Relaxed structures: MoRh3Al2

A uniaxial stress strained MoRh3Al2 along [001]. Positive strain is tensile. The atoms and the rest of the lattice relaxed, so that the only stress is the imposed one.

MoRh3Al2 (P4/mmm), -1.5% uniaxial strain along [001], relaxed in r2SCAN:
{"group": "P4/mmm", "cell": {"a": 2.881, "c": 9.79}, "sites": [["Al", "2g", 0, 0, 0.3433], ["Mo", "1a", 0, 0, 0], ["Rh", "1d", 0.5, 0.5, 0.5], ["Rh", "2h", 0.5, 0.5, 0.1886]]}

MoRh3Al2 (P4/mmm), -1.5% uniaxial strain along [001], relaxed in PBEsol:
{"group": "P4/mmm", "cell": {"a": 2.87, "c": 9.774}, "sites": [["Al", "2g", 0, 0, 0.3429], ["Mo", "1a", 0, 0, 0], ["Rh", "1d", 0.5, 0.5, 0.5], ["Rh", "2h", 0.5, 0.5, 0.187]]}

MoRh3Al2 (P4/mmm), -1.5% uniaxial strain along [001], relaxed in HSE06:
{"group": "P4/mmm", "cell": {"a": 2.869, "c": 9.73}, "sites": [["Al", "2g", 0, 0, 0.3435], ["Mo", "1a", 0, 0, 0], ["Rh", "1d", 0.5, 0.5, 0.5], ["Rh", "2h", 0.5, 0.5, 0.1889]]}

MoRh3Al2 (P4/mmm), -0.75% uniaxial strain along [001], relaxed in r2SCAN:
{"group": "P4/mmm", "cell": {"a": 2.874, "c": 9.864}, "sites": [["Al", "2g", 0, 0, 0.3433], ["Mo", "1a", 0, 0, 0], ["Rh", "1d", 0.5, 0.5, 0.5], ["Rh", "2h", 0.5, 0.5, 0.1882]]}

MoRh3Al2 (P4/mmm), -0.75% uniaxial strain along [001], relaxed in PBEsol:
{"group": "P4/mmm", "cell": {"a": 2.863, "c": 9.849}, "sites": [["Al", "2g", 0, 0, 0.3429], ["Mo", "1a", 0, 0, 0], ["Rh", "1d", 0.5, 0.5, 0.5], ["Rh", "2h", 0.5, 0.5, 0.1866]]}

MoRh3Al2 (P4/mmm), -0.75% uniaxial strain along [001], relaxed in HSE06:
{"group": "P4/mmm", "cell": {"a": 2.863, "c": 9.804}, "sites": [["Al", "2g", 0, 0, 0.3435], ["Mo", "1a", 0, 0, 0], ["Rh", "1d", 0.5, 0.5, 0.5], ["Rh", "2h", 0.5, 0.5, 0.1885]]}

MoRh3Al2 (P4/mmm), +0.75% uniaxial strain along [001], relaxed in r2SCAN:
{"group": "P4/mmm", "cell": {"a": 2.861, "c": 10.013}, "sites": [["Al", "2g", 0, 0, 0.3433], ["Mo", "1a", 0, 0, 0], ["Rh", "1d", 0.5, 0.5, 0.5], ["Rh", "2h", 0.5, 0.5, 0.1875]]}

MoRh3Al2 (P4/mmm), +0.75% uniaxial strain along [001], relaxed in PBEsol:
{"group": "P4/mmm", "cell": {"a": 2.85, "c": 9.998}, "sites": [["Al", "2g", 0, 0, 0.3428], ["Mo", "1a", 0, 0, 0], ["Rh", "1d", 0.5, 0.5, 0.5], ["Rh", "2h", 0.5, 0.5, 0.1857]]}

MoRh3Al2 (P4/mmm), +0.75% uniaxial strain along [001], relaxed in HSE06:
{"group": "P4/mmm", "cell": {"a": 2.851, "c": 9.953}, "sites": [["Al", "2g", 0, 0, 0.3434], ["Mo", "1a", 0, 0, 0], ["Rh", "1d", 0.5, 0.5, 0.5], ["Rh", "2h", 0.5, 0.5, 0.1877]]}

MoRh3Al2 (P4/mmm), +1.5% uniaxial strain along [001], relaxed in r2SCAN:
{"group": "P4/mmm", "cell": {"a": 2.854, "c": 10.088}, "sites": [["Al", "2g", 0, 0, 0.3432], ["Mo", "1a", 0, 0, 0], ["Rh", "1d", 0.5, 0.5, 0.5], ["Rh", "2h", 0.5, 0.5, 0.1871]]}

MoRh3Al2 (P4/mmm), +1.5% uniaxial strain along [001], relaxed in PBEsol:
{"group": "P4/mmm", "cell": {"a": 2.843, "c": 10.072}, "sites": [["Al", "2g", 0, 0, 0.3427], ["Mo", "1a", 0, 0, 0], ["Rh", "1d", 0.5, 0.5, 0.5], ["Rh", "2h", 0.5, 0.5, 0.1852]]}

MoRh3Al2 (P4/mmm), +1.5% uniaxial strain along [001], relaxed in HSE06:
{"group": "P4/mmm", "cell": {"a": 2.845, "c": 10.027}, "sites": [["Al", "2g", 0, 0, 0.3434], ["Mo", "1a", 0, 0, 0], ["Rh", "1d", 0.5, 0.5, 0.5], ["Rh", "2h", 0.5, 0.5, 0.1873]]}

MoRh3Al2 (P4/mmm), +1.5% uniaxial strain along [001], other dimensions held, relaxed in r2SCAN:
{"group": "P4/mmm", "cell": {"a": 2.867, "c": 10.088}, "sites": [["Al", "2g", 0, 0, 0.3432], ["Mo", "1a", 0, 0, 0], ["Rh", "1d", 0.5, 0.5, 0.5], ["Rh", "2h", 0.5, 0.5, 0.1871]]}

MoRh3Al2 (P4/mmm), +1.5% uniaxial strain along [001], other dimensions held, relaxed in PBEsol:
{"group": "P4/mmm", "cell": {"a": 2.856, "c": 10.072}, "sites": [["Al", "2g", 0, 0, 0.3427], ["Mo", "1a", 0, 0, 0], ["Rh", "1d", 0.5, 0.5, 0.5], ["Rh", "2h", 0.5, 0.5, 0.1852]]}

MoRh3Al2 (P4/mmm), +1.5% uniaxial strain along [001], other dimensions held, relaxed in HSE06:
{"group": "P4/mmm", "cell": {"a": 2.858, "c": 10.027}, "sites": [["Al", "2g", 0, 0, 0.3433], ["Mo", "1a", 0, 0, 0], ["Rh", "1d", 0.5, 0.5, 0.5], ["Rh", "2h", 0.5, 0.5, 0.1873]]}
